Relaxed structures: Cu2MnSnS4

Biaxial strain was applied to Cu2MnSnS4 in the (100) plane. Positive strain is tensile. Indices refer to the conventional cell of the ordered crystal (I-42m). On the tetragonal axes of the simpler crystal in which Mn and Sn aren't told apart, (100) is of the type {110}. The atoms and the rest of the lattice relaxed, so that the only stress is the imposed one.

Cu2MnSnS4 (I-42m), -1.5% biaxial strain in the (100) plane, spin-polarized, relaxed in PBE (VASP):
{"group": "I222", "cell": {"a": 5.43, "b": 5.623, "c": 10.726}, "sites": [["Cu", "4j", 0, 0.5, 0.2524], ["Mn", "2a", 0, 0, 0], ["S", "8k", 0.242, 0.2454, 0.1347], ["Sn", "2c", 0, 0, 0.5]]}

Cu2MnSnS4 (I-42m), -0.75% biaxial strain in the (100) plane, spin-polarized, relaxed in PBE (VASP):
{"group": "I222", "cell": {"a": 5.471, "b": 5.568, "c": 10.807}, "sites": [["Cu", "4j", 0, 0.5, 0.2512], ["Mn", "2a", 0, 0, 0], ["S", "8k", 0.243, 0.2446, 0.1346], ["Sn", "2c", 0, 0, 0.5]]}

Cu2MnSnS4 (I-42m), +0.75% biaxial strain in the (100) plane, spin-polarized, relaxed in PBE (VASP):
{"group": "I222", "cell": {"a": 5.457, "b": 5.554, "c": 10.971}, "sites": [["Cu", "4j", 0, 0.5, 0.2511], ["Mn", "2a", 0, 0, 0], ["S", "8k", 0.2432, 0.2447, 0.8658], ["Sn", "2c", 0, 0, 0.5]]}

Cu2MnSnS4 (I-42m), +1.5% biaxial strain in the (100) plane, spin-polarized, relaxed in PBE (VASP):
{"group": "I222", "cell": {"a": 5.402, "b": 5.595, "c": 11.052}, "sites": [["Cu", "4j", 0, 0.5, 0.252], ["Mn", "2a", 0, 0, 0], ["S", "8k", 0.2425, 0.2455, 0.8659], ["Sn", "2c", 0, 0, 0.5]]}

Cu2MnSnS4 (I-42m), +1.5% biaxial strain in the (100) plane, other dimensions held, spin-polarized, relaxed in PBE (VASP):
{"group": "I222", "cell": {"a": 5.513, "b": 5.595, "c": 11.052}, "sites": [["Cu", "4j", 0, 0.5, 0.2508], ["Mn", "2a", 0, 0, 0], ["S", "8k", 0.2441, 0.2453, 0.866], ["Sn", "2c", 0, 0, 0.5]]}
